Relaxed structures: MgCd2Te3

In MgCd2Te3, one Cd atom in 12 (site 2 of 2) was replaced by Ga, Ag or Pb. All runs used one cell of 36 atoms, in which the atoms and the lattice relaxed.

MgCd2Te3 (Cc), relaxed in r2SCAN:
{"group": "Cc", "cell": {"a": 7.992, "b": 13.843, "c": 7.996, "beta": 109.5}, "sites": [["Cd", "4a", 0.4986, 0.0833, 0.4997], ["Cd", "4a", 0.4994, 0.2507, 0.9993], ["Mg", "4a", 0.0002, 0.0829, 0.0007], ["Te", "4a", 0.1216, 0.0811, 0.3718], ["Te", "4a", 0.1225, 0.2479, 0.8761], ["Te", "4a", 0.1286, 0.4164, 0.3765]]}

Ga substituting for Cd (site 2 of 2) in MgCd2Te3 (Cc), 1 in 12, relaxed in r2SCAN:
36
Lattice="-1.3184 -6.9272 -7.5423 -1.3262 6.9226 -7.5367 10.6542 -0.0091 -7.5489" pbc="T T T"
Te 7.988 1.116 -19.825
Mg 6.684 -1.156 -18.844
Te 6.691 -1.127 -16.035
Te 2.712 1.146 -16.015
Te 6.649 3.434 -16.023
Mg 9.334 -5.788 -15.086
Cd 5.341 -3.461 -15.091
Cd 1.343 -1.162 -15.086
Mg 5.349 1.147 -15.078
Te 5.314 -3.438 -12.25
Te 9.34 -1.159 -12.299
Te 5.312 1.119 -12.282
Te 1.369 -1.165 -12.242
Te 1.313 3.485 -12.239
Te 9.307 3.485 -12.249
Te 5.365 5.759 -12.235
Cd 4.001 -5.78 -11.319
Cd 0.019 -3.485 -11.322
Cd 7.997 -3.478 -11.325
Mg 4.006 -1.154 -11.306
Cd 0.004 1.143 -11.308
Cd 7.983 1.151 -11.32
Cd 3.998 3.448 -11.311
Te -0.019 -3.477 -8.472
Te 3.978 -1.131 -8.511
Te -0.007 1.124 -8.456
Te 8.016 1.151 -8.48
Te 3.971 3.42 -8.472
Te -0.011 5.808 -8.513
Ga -1.321 -1.174 -7.551
Cd 2.676 -3.468 -7.544
Cd 6.649 -1.158 -7.54
Mg 2.654 1.134 -7.541
Cd -1.323 3.482 -7.542
Te 2.647 1.112 -4.744
Mg 1.324 -1.151 -3.774

Ga substituting for Cd (site 2 of 2) in MgCd2Te3 (Cc), 1 in 12, relaxed in PBEsol:
36
Lattice="-1.3076 -6.8716 -7.4833 -1.3142 6.868 -7.4788 10.5634 -0.0075 -7.4907" pbc="T T T"
Te 7.925 1.121 -19.663
Mg 6.63 -1.149 -18.699
Te 6.647 -1.131 -15.898
Te 2.674 1.143 -15.896
Te 6.599 3.424 -15.907
Cd 5.3 -3.441 -14.973
Cd 1.336 -1.151 -14.97
Mg 5.303 1.145 -14.964
Cd 9.249 3.44 -14.973
Te 5.273 -3.425 -12.162
Te 1.349 -1.154 -12.155
Te 9.245 -1.15 -12.215
Te 5.269 1.124 -12.179
Te 9.234 3.443 -12.161
Te 1.308 3.445 -12.147
Te 5.309 5.716 -12.143
Cd 3.967 -5.734 -11.228
Cd 0.017 -3.448 -11.235
Cd 7.925 -3.447 -11.238
Mg 3.975 -1.149 -11.217
Cd 0.008 1.131 -11.224
Cd 7.913 1.141 -11.234
Cd 3.963 3.427 -11.223
Te -0.021 -3.425 -8.412
Te 3.949 -1.132 -8.434
Te -0.018 1.112 -8.399
Te 7.938 1.137 -8.424
Te 3.949 3.408 -8.413
Te -0.004 5.748 -8.435
Mg -1.309 -5.729 -7.479
Cd 2.647 -3.438 -7.481
Ga -1.308 -1.157 -7.49
Cd 6.594 -1.147 -7.477
Mg 2.635 1.131 -7.48
Te 2.627 1.116 -4.693
Mg 1.311 -1.146 -3.742

Ga substituting for Cd (site 2 of 2) in MgCd2Te3 (Cc), 1 in 12, relaxed in HSE06:
36
Lattice="-1.3252 -6.9278 -7.5423 -1.3294 6.9253 -7.5393 10.6691 -0.0049 -7.5459" pbc="T T T"
Te 7.995 1.119 -19.82
Mg 6.674 -1.15 -18.846
Te 6.674 -1.127 -16.037
Te 2.707 1.146 -16.017
Te 6.657 3.432 -16.02
Mg 9.343 -5.786 -15.082
Cd 5.333 -3.459 -15.091
Cd 1.336 -1.159 -15.082
Ga 9.337 -1.17 -15.106
Mg 5.343 1.148 -15.08
Te 9.358 -1.158 -12.286
Te 5.322 1.121 -12.281
Te 5.32 -3.436 -12.249
Te 1.366 -1.163 -12.239
Te 1.316 3.491 -12.244
Te 9.318 3.492 -12.244
Te 5.363 5.763 -12.244
Cd 4.002 -5.778 -11.319
Cd 0.009 -3.484 -11.317
Cd 8.006 -3.476 -11.323
Mg 4.007 -1.151 -11.309
Cd 0.002 1.151 -11.309
Cd 7.997 1.153 -11.318
Cd 4.001 3.449 -11.316
Te -0.015 -3.484 -8.467
Te 3.986 -1.128 -8.512
Te 0.01 1.141 -8.457
Te 8.029 1.157 -8.475
Te 3.974 3.429 -8.476
Te -0.011 5.808 -8.512
Cd 2.679 -3.465 -7.547
Cd 6.662 -1.156 -7.548
Mg 2.666 1.14 -7.541
Cd -1.328 3.484 -7.541
Te 2.652 1.117 -4.742
Mg 1.328 -1.149 -3.771

Ag substituting for Cd (site 2 of 2) in MgCd2Te3 (Cc), 1 in 12, relaxed in r2SCAN:
36
Lattice="-1.3285 -6.9156 -7.5338 -1.326 6.9127 -7.5316 10.6094 0.0008 -7.5273" pbc="T T T"
Te 7.936 1.126 -19.79
Mg 6.636 -1.149 -18.806
Te 6.645 -1.123 -16.029
Te 2.679 1.154 -15.994
Te 6.614 3.429 -15.993
Cd 5.318 -3.417 -15.079
Cd 1.314 -1.154 -15.062
Ag 9.26 -1.151 -15.061
Mg 5.327 1.128 -15.057
Te 9.314 -1.155 -12.278
Te 5.295 1.119 -12.259
Te 5.292 -3.43 -12.235
Te 1.339 -1.158 -12.225
Te 1.298 3.485 -12.24
Te 9.26 3.479 -12.232
Te 5.326 5.755 -12.229
Cd 3.969 -5.76 -11.3
Cd -0.008 -3.474 -11.269
Cd 7.983 -3.433 -11.303
Mg 3.974 -1.15 -11.295
Cd 7.978 1.121 -11.299
Cd -0.013 1.156 -11.265
Cd 3.973 3.441 -11.302
Te -0.06 -3.447 -8.454
Te 3.95 -1.13 -8.496
Te 7.977 1.161 -8.457
Te 3.953 3.425 -8.464
Te -0.02 5.795 -8.492
Te -0.007 1.116 -8.45
Cd 2.606 -3.454 -7.551
Mg -1.319 -5.747 -7.528
Cd 6.62 -1.152 -7.535
Mg 2.62 1.139 -7.53
Cd -1.304 3.443 -7.545
Te 2.632 1.12 -4.731
Mg 1.301 -1.146 -3.757

Ag substituting for Cd (site 2 of 2) in MgCd2Te3 (Cc), 1 in 12, relaxed in PBEsol:
36
Lattice="-1.3167 -6.857 -7.4683 -1.3134 6.8544 -7.4666 10.5154 0.0016 -7.4627" pbc="T T T"
Te 7.871 1.131 -19.608
Mg 6.581 -1.143 -18.637
Te 6.609 -1.128 -15.871
Te 2.646 1.144 -15.862
Te 6.563 3.414 -15.86
Cd 5.268 -3.391 -14.95
Cd 1.304 -1.141 -14.932
Ag 9.184 -1.14 -14.927
Mg 5.284 1.118 -14.929
Te 9.216 -1.143 -12.192
Te 5.252 -3.416 -12.136
Te 1.315 -1.146 -12.125
Te 5.253 1.123 -12.142
Te 1.292 3.443 -12.142
Te 9.185 3.435 -12.132
Te 5.271 5.708 -12.127
Cd 3.934 -5.712 -11.203
Cd -0.007 -3.441 -11.171
Cd 7.912 -3.397 -11.203
Mg 3.939 -1.145 -11.197
Cd -0.01 1.148 -11.166
Cd 7.909 1.109 -11.198
Cd 3.936 3.419 -11.205
Te -0.059 -3.388 -8.384
Te 3.92 -1.132 -8.41
Te -0.028 1.091 -8.38
Te 7.897 1.152 -8.388
Te 3.924 3.411 -8.397
Te -0.016 5.734 -8.408
Mg -1.302 -5.688 -7.464
Cd 2.581 -3.43 -7.488
Cd 6.564 -1.14 -7.468
Mg 2.591 1.135 -7.469
Cd -1.291 3.407 -7.482
Te 2.611 1.122 -4.682
Mg 1.283 -1.141 -3.726

Ag substituting for Cd (site 2 of 2) in MgCd2Te3 (Cc), 1 in 12, relaxed in HSE06:
36
Lattice="-1.3402 -6.9189 -7.5391 -1.339 6.9166 -7.5372 10.6122 -0.0001 -7.5159" pbc="T T T"
Te 7.919 1.123 -19.787
Mg 6.604 -1.148 -18.809
Te 6.626 -1.123 -16.035
Te 2.66 1.156 -15.998
Te 6.6 3.431 -15.995
Cd 5.303 -3.42 -15.083
Cd 1.3 -1.155 -15.064
Ag 9.249 -1.152 -15.057
Mg 5.309 1.126 -15.065
Te 9.321 -1.156 -12.262
Te 5.287 1.118 -12.262
Te 5.284 -3.429 -12.236
Te 1.326 -1.159 -12.224
Te 1.285 3.485 -12.237
Te 9.255 3.485 -12.222
Te 5.31 5.758 -12.233
Cd 3.96 -5.76 -11.301
Cd -0.028 -3.475 -11.272
Cd 7.976 -3.438 -11.304
Mg 3.963 -1.149 -11.295
Cd 7.971 1.122 -11.301
Cd -0.033 1.155 -11.269
Cd 3.963 3.439 -11.301
Te -0.067 -3.46 -8.453
Te 3.941 -1.129 -8.494
Te 7.976 1.158 -8.454
Te 3.948 3.425 -8.462
Te -0.025 5.798 -8.491
Te -0.016 1.128 -8.449
Mg -1.336 -5.757 -7.533
Cd 2.598 -3.455 -7.545
Cd 6.613 -1.154 -7.535
Mg 2.611 1.141 -7.526
Cd -1.324 3.451 -7.549
Te 2.632 1.123 -4.725
Mg 1.304 -1.146 -3.753

Pb substituting for Cd (site 2 of 2) in MgCd2Te3 (Cc), 1 in 12, relaxed in r2SCAN:
36
Lattice="-1.3393 -6.9519 -7.5952 -1.3403 6.9521 -7.5953 10.7183 -0.0007 -7.5913" pbc="T T T"
Te 8.018 1.134 -19.96
Mg 6.659 -1.155 -19.053
Te 6.441 -1.125 -16.275
Te 2.698 1.157 -16.147
Te 6.668 3.423 -16.068
Cd 5.306 -3.475 -15.163
Cd 1.356 -1.157 -15.172
Mg 5.307 1.158 -15.158
Cd 9.375 3.515 -15.185
Pb 9.339 -1.157 -15.144
Te 1.333 3.533 -12.378
Te 5.353 5.788 -12.372
Te 5.347 -3.446 -12.316
Te 1.375 -1.164 -12.328
Te 5.351 1.125 -12.35
Te 9.357 3.496 -12.333
Te 9.416 -1.165 -12.019
Cd 0.015 -3.52 -11.476
Cd 0.006 1.187 -11.475
Cd 4.01 -5.796 -11.405
Mg 4.024 -1.153 -11.393
Cd 4.015 3.465 -11.405
Cd 8.018 -3.529 -11.312
Cd 8.011 1.197 -11.314
Te 0.074 -3.663 -8.639
Te 4.007 -1.126 -8.597
Te 0.124 1.323 -8.638
Te 3.99 3.454 -8.553
Te 8.055 1.187 -8.474
Te 0.018 5.827 -8.518
Mg -1.338 -5.824 -7.585
Cd 2.717 -3.468 -7.627
Cd 6.679 -1.157 -7.618
Mg 2.715 1.16 -7.619
Te 2.678 1.095 -4.817
Mg 1.391 -1.153 -3.72

Pb substituting for Cd (site 2 of 2) in MgCd2Te3 (Cc), 1 in 12, relaxed in PBEsol:
36
Lattice="-1.3228 -6.8937 -7.5316 -1.3232 6.8935 -7.5314 10.6348 -0.0005 -7.5365" pbc="T T T"
Te 7.97 1.141 -19.79
Mg 6.625 -1.151 -18.904
Te 6.404 -1.128 -16.135
Te 2.68 1.142 -16.023
Te 6.631 3.41 -15.944
Mg 9.308 -5.768 -15.058
Cd 9.307 3.481 -15.068
Cd 5.269 -3.451 -15.039
Cd 1.356 -1.145 -15.047
Pb 9.277 -1.144 -15.025
Mg 5.277 1.154 -15.031
Te 1.338 3.489 -12.286
Te 5.309 5.74 -12.274
Te 5.316 -3.432 -12.223
Te 1.361 -1.153 -12.233
Te 5.32 1.131 -12.236
Te 9.298 3.45 -12.246
Te 9.333 -1.153 -11.928
Cd 0.026 -3.487 -11.386
Cd 0.015 1.176 -11.384
Cd 3.988 -5.75 -11.313
Mg 3.999 -1.147 -11.301
Cd 3.987 3.443 -11.313
Cd 7.955 -3.494 -11.223
Cd 7.954 1.189 -11.224
Te 0.086 -3.621 -8.579
Te 0.121 1.315 -8.578
Te 3.986 -1.132 -8.519
Te 3.965 3.44 -8.491
Te 7.977 1.176 -8.414
Te 0.025 5.77 -8.435
Cd 2.7 -3.448 -7.568
Cd 6.63 -1.147 -7.555
Mg 2.701 1.151 -7.559
Te 2.667 1.095 -4.77
Mg 1.384 -1.148 -3.688

Pb substituting for Cd (site 2 of 2) in MgCd2Te3 (Cc), 1 in 12, relaxed in HSE06:
36
Lattice="-1.3389 -6.954 -7.5995 -1.3416 6.9547 -7.5997 10.7221 -0.002 -7.5956" pbc="T T T"
Te 8.022 1.133 -19.971
Mg 6.658 -1.155 -19.063
Te 6.447 -1.123 -16.283
Te 2.698 1.157 -16.156
Te 6.67 3.425 -16.08
Mg 9.383 -5.833 -15.185
Cd 5.311 -3.475 -15.174
Cd 1.356 -1.158 -15.181
Pb 9.346 -1.161 -15.157
Mg 5.307 1.159 -15.169
Cd 9.376 3.515 -15.192
Te 5.354 1.126 -12.357
Te 1.333 3.533 -12.383
Te 5.352 5.789 -12.378
Te 5.35 -3.447 -12.324
Te 1.375 -1.164 -12.336
Te 9.36 3.5 -12.339
Te 9.421 -1.167 -12.034
Cd 0.015 -3.52 -11.478
Cd 0.007 1.187 -11.476
Cd 4.013 -5.797 -11.411
Mg 4.025 -1.153 -11.4
Cd 4.015 3.464 -11.411
Cd 8.022 -3.529 -11.322
Cd 8.018 1.195 -11.323
Te 0.074 -3.668 -8.641
Te 4.008 -1.127 -8.601
Te 0.123 1.322 -8.638
Te 3.992 3.455 -8.557
Te 8.057 1.185 -8.481
Te 0.017 5.826 -8.525
Cd 2.718 -3.471 -7.629
Cd 6.681 -1.158 -7.621
Mg 2.716 1.161 -7.622
Te 2.679 1.098 -4.817
Mg 1.39 -1.153 -3.724
